Orthorhombic Ca2Ga2O5 from first principles

This crystal was modelled from Ca2Al2O5 (Fmmm) by replacing Al by Ga.

Method
HSE06: hybrid DFT (our DFT code), gave the structure
r2SCAN: meta-GGA DFT (our DFT code), relaxed for itself
SevenNet-l3i5: machine-learned potential, relaxed for itself
LAK: meta-GGA DFT (VASP), at the HSE06 geometry

Computing times, on virtual CPUs of a shared AMD EPYC server
Method | k-points | One run
HSE06 (our DFT code) | 3×3×3 | 40 s on 2 CPUs
r2SCAN (our DFT code) | 4×4×4 | 50 s on 1 CPU
LAK (VASP) | 4×4×4 | not given
SCAN+rVV10 (VASP) | 4×4×4 | not given
MN15 (VASP) | 3×3×3 | not given
SevenNet-l3i5 | n/a | under 1 s on 1 CPU
One run is the wall time to compute the 18-atom cell from scratch, at fixed geometry with those k-points, plus any analysis of its bands, orbitals and charges, which differs between methods. Semilocal runs correct the energies, forces and stresses of HSE06 (our DFT code) for a coarse k-mesh, and a single run's time leaves them out.

The HSE06 k-mesh is coarse, which can put its gap about 0.05 eV off.

Structure
data_Ca2Ga2O5
_symmetry_space_group_name_H-M 'Fmmm'
_symmetry_Int_Tables_number 69
_cell_length_a 7.704
_cell_length_b 7.882
_cell_length_c 14.499
_cell_angle_alpha 90
_cell_angle_beta 90
_cell_angle_gamma 90
loop_
_atom_site_label
_atom_site_fract_x
_atom_site_fract_y
_atom_site_fract_z
O1 0.25 0.25 0.25
O2 0 0.334 0
O3 0 0 0.2687
O4 0.2021 0 0.1084
Ga1 0.25 0 0.25
Ga2 0.3192 0 0
Ca1 0 0.2205 0.1438

Ca has 7 O at 2.27 to 2.54 Å.

Properties
Band gap (eV): HSE06 gives 4.14, r2SCAN gives 3.12, LAK gives 3.30
Formation energy (eV/atom): HSE06 gives −2.451, r2SCAN gives −2.618, SevenNet-l3i5 gives −2.369
Volume per atom (Å³): HSE06 gives 12.23, r2SCAN gives 12.18, SevenNet-l3i5 gives 12.67
Bulk modulus (GPa): SevenNet-l3i5 gives 117
Harmonic-mean electron mass (m_e): r2SCAN gives 0.337
Shear modulus (GPa): SevenNet-l3i5 gives 53

In HSE06 the gap is direct. MN15 typically makes a semiconductor's gap 1.1 eV too wide. The hybrid MN15 in the program VASP disagrees on the band gap, giving 5.97 eV.

Stability
At 0 K, HSE06 finds no imaginary vibration at the zone centre.